Y5Bi4Te (I4/m)

The starting structure is a calculated one from the Open Quantum Materials Database.

How was it computed?
r2SCAN: meta-GGA DFT (our DFT code), gave the structure
PBEsol: plane-wave DFT (our DFT code), relaxed for itself
PET-OMat-S: machine-learned potential, relaxed for itself

Computing times, on virtual CPUs of a shared Intel Xeon server
Method | k-points | One run
r2SCAN (our DFT code) | 5×5×5 | 1.9 min on 1 CPU
r2SCAN (VASP) | 5×5×5 | not given
PBEsol (our DFT code) | 5×5×5 | 1.9 min on 1 CPU
HSE06 (our DFT code) | 5×5×5 | 2.1 min on 8 CPUs
PET-OMat-S | n/a | under 1 s on 1 CPU
One run is the wall time to compute the 10-atom cell from scratch, at fixed geometry with those k-points, plus any analysis of its bands, orbitals and charges, which differs between methods.

The density of states is a broadened average over interpolated bands, and can be 20% or more from the value at the Fermi level itself.

Where are the atoms?
The crystal is tetragonal (I4/m). Its primitive cell in POSCAR format:
Y5Bi4Te
1.0
-4.9759 4.9759 3.1454
4.9759 -4.9759 3.1454
4.9759 4.9759 -3.1454
Y Te Bi
5 1 4
Direct
0 0 0
0.197 0.399 0.596
0.803 0.601 0.404
0.601 0.197 0.7979
0.399 0.803 0.2021
0.5 0.5 0
0.1008 0.7013 0.802
0.8992 0.2987 0.198
0.2987 0.1008 0.3995
0.7013 0.8992 0.6005

What does the calculation predict?
Property | r2SCAN | PBEsol | PET-OMat-S
Formation energy (eV/atom) | −1.251 | −1.070 | −0.994
Volume per atom (Å³) | 31.15 | 29.91 | 31.38
Bulk modulus (GPa) | n/a | 61 | 52
Density of states at E_F (states/eV per atom) | 0.22 | 0.23 | n/a
Shear modulus (GPa) | n/a | 35 | 29
Debye temperature from elasticity (K) | n/a | 226 | 206
Highest phonon at Γ (cm⁻¹) | n/a | 158 | 145

It has no band gap in r2SCAN, and the states at the Fermi level are mainly Y d. It has none in HSE06 either.

What is known of its stability?
At 0 K, PBEsol finds no imaginary vibration at the zone centre.